Relaxed structures: Ga6P3As2Sb

In Ga6P3As2Sb, one As atom in 6 (site 1 of 2) was replaced by C or S. All runs used one cell of 36 atoms, in which the atoms and the lattice relaxed.

C substituting for As (site 1 of 2) in Ga6P3As2Sb (P3m1), 1 in 6, spin-polarized, relaxed in PBE (VASP):
{"group": "P31m", "cell": {"a": 6.848, "c": 19.821}, "sites": [["As", "2b", "1/3", "2/3", 0.5343], ["As", "3c", 0, 0.6636, 0.0535], ["C", "1a", 0, 0, 0.5374], ["Ga", "1a", 0, 0, 0.0127], ["Ga", "1a", 0, 0, 0.336], ["Ga", "1a", 0, 0, 0.6402], ["Ga", "2b", "1/3", "2/3", 0.0081], ["Ga", "2b", "1/3", "2/3", 0.3436], ["Ga", "2b", "1/3", "2/3", 0.6576], ["Ga", "3c", 0, 0.6636, 0.1806], ["Ga", "3c", 0, 0.6733, 0.8116], ["Ga", "3c", 0, 0.718, 0.5022], ["P", "1a", 0, 0, 0.2152], ["P", "2b", "1/3", "2/3", 0.2204], ["P", "3c", 0, 0.6738, 0.6937], ["P", "3c", 0, 0.6741, 0.3799], ["Sb", "1a", 0, 0, 0.8773], ["Sb", "2b", "1/3", "2/3", 0.8723]]}

S substituting for As (site 1 of 2) in Ga6P3As2Sb (P3m1), 1 in 6, relaxed in PBE (VASP):
{"group": "P31m", "cell": {"a": 6.993, "c": 19.819}, "sites": [["As", "2b", "1/3", "2/3", 0.5379], ["As", "3c", 0, 0.6659, 0.0519], ["Ga", "1a", 0, 0, 0.0106], ["Ga", "1a", 0, 0, 0.3354], ["Ga", "1a", 0, 0, 0.6643], ["Ga", "2b", "1/3", "2/3", 0.0094], ["Ga", "2b", "1/3", "2/3", 0.3365], ["Ga", "2b", "1/3", "2/3", 0.6637], ["Ga", "3c", 0, 0.6646, 0.4933], ["Ga", "3c", 0, 0.666, 0.1785], ["Ga", "3c", 0, 0.6682, 0.8196], ["P", "1a", 0, 0, 0.2145], ["P", "2b", "1/3", "2/3", 0.2155], ["P", "3c", 0, 0.667, 0.6987], ["P", "3c", 0, 0.6682, 0.3735], ["S", "1a", 0, 0, 0.5364], ["Sb", "1a", 0, 0, 0.875], ["Sb", "2b", "1/3", "2/3", 0.8738]]}
